Relaxed structures: Al5InN4As2

A uniaxial stress strained Al5InN4As2 along [001]. Positive strain is tensile. Indices refer to the conventional cell of the ordered crystal (Cm). The atoms and the rest of the lattice relaxed, so that the only stress is the imposed one.

Al5InN4As2 (Cm), -2.4% uniaxial strain along [001], relaxed in PBEsol (VASP):
{"group": "Cm", "cell": {"a": 12.924, "b": 3.464, "c": 8.011, "beta": 103.37}, "sites": [["Al", "2a", 0.065, 0, 0.6484], ["Al", "2a", 0.1299, 0, 0.2677], ["Al", "2a", 0.2811, 0.5, 0.5489], ["Al", "2a", 0.357, 0, 0.2529], ["Al", "2a", 0.4298, 0, 0.8622], ["As", "2a", 0.0972, 0.5, 0.0672], ["As", "2a", 0.4723, 0.5, 0.3613], ["In", "2a", 0.2448, 0.5, 0.9204], ["N", "2a", 0.1519, 0.5, 0.6567], ["N", "2a", 0.2642, 0, 0.4185], ["N", "2a", 0.3371, 0, 0.0097], ["N", "2a", 0.4195, 0.5, 0.7361]]}

Al5InN4As2 (Cm), -1.2% uniaxial strain along [001], relaxed in PBEsol (VASP):
{"group": "Cm", "cell": {"a": 12.85, "b": 3.457, "c": 8.109, "beta": 103.64}, "sites": [["Al", "2a", 0.0639, 0, 0.6468], ["Al", "2a", 0.1293, 0, 0.2689], ["Al", "2a", 0.2813, 0.5, 0.5493], ["Al", "2a", 0.3552, 0, 0.2501], ["Al", "2a", 0.4312, 0, 0.8631], ["As", "2a", 0.0989, 0.5, 0.0697], ["As", "2a", 0.4713, 0.5, 0.3613], ["In", "2a", 0.2445, 0.5, 0.9188], ["N", "2a", 0.1515, 0.5, 0.6574], ["N", "2a", 0.2642, 0, 0.4196], ["N", "2a", 0.3379, 0, 0.0088], ["N", "2a", 0.4209, 0.5, 0.7363]]}

Al5InN4As2 (Cm), +1.2% uniaxial strain along [001], relaxed in PBEsol (VASP):
{"group": "Cm", "cell": {"a": 12.646, "b": 3.451, "c": 8.306, "beta": 104.64}, "sites": [["Al", "2a", 0.0611, 0, 0.6421], ["Al", "2a", 0.1269, 0, 0.2736], ["Al", "2a", 0.2818, 0.5, 0.551], ["Al", "2a", 0.3478, 0, 0.2418], ["Al", "2a", 0.4362, 0, 0.8655], ["As", "2a", 0.1066, 0.5, 0.0781], ["As", "2a", 0.4659, 0.5, 0.3588], ["In", "2a", 0.2452, 0.5, 0.9137], ["N", "2a", 0.1495, 0.5, 0.6575], ["N", "2a", 0.2635, 0, 0.4255], ["N", "2a", 0.3404, 0, 0.0045], ["N", "2a", 0.425, 0.5, 0.7379]]}

Al5InN4As2 (Cm), +2.4% uniaxial strain along [001], relaxed in PBEsol (VASP):
{"group": "Cm", "cell": {"a": 12.425, "b": 3.455, "c": 8.405, "beta": 105.85}, "sites": [["Al", "2a", 0.0585, 0, 0.6363], ["Al", "2a", 0.1234, 0, 0.2818], ["Al", "2a", 0.2824, 0.5, 0.5538], ["Al", "2a", 0.3354, 0, 0.2298], ["Al", "2a", 0.4438, 0, 0.8678], ["As", "2a", 0.1198, 0.5, 0.0902], ["As", "2a", 0.4565, 0.5, 0.3531], ["In", "2a", 0.2481, 0.5, 0.9059], ["N", "2a", 0.1461, 0.5, 0.6551], ["N", "2a", 0.262, 0, 0.4365], ["N", "2a", 0.3437, 0, 0.9982], ["N", "2a", 0.4303, 0.5, 0.7414]]}

Al5InN4As2 (Cm), +2.4% uniaxial strain along [001], other dimensions held, relaxed in PBEsol (VASP):
{"group": "Cm", "cell": {"a": 12.786, "b": 3.451, "c": 8.405, "beta": 104.33}, "sites": [["Al", "2a", 0.0615, 0, 0.6435], ["Al", "2a", 0.1288, 0, 0.271], ["Al", "2a", 0.2812, 0.5, 0.5508], ["Al", "2a", 0.3517, 0, 0.2436], ["Al", "2a", 0.4334, 0, 0.865], ["As", "2a", 0.1029, 0.5, 0.0746], ["As", "2a", 0.4699, 0.5, 0.361], ["In", "2a", 0.2433, 0.5, 0.9157], ["N", "2a", 0.1506, 0.5, 0.6598], ["N", "2a", 0.2641, 0, 0.4219], ["N", "2a", 0.3394, 0, 0.0064], ["N", "2a", 0.4232, 0.5, 0.7367]]}
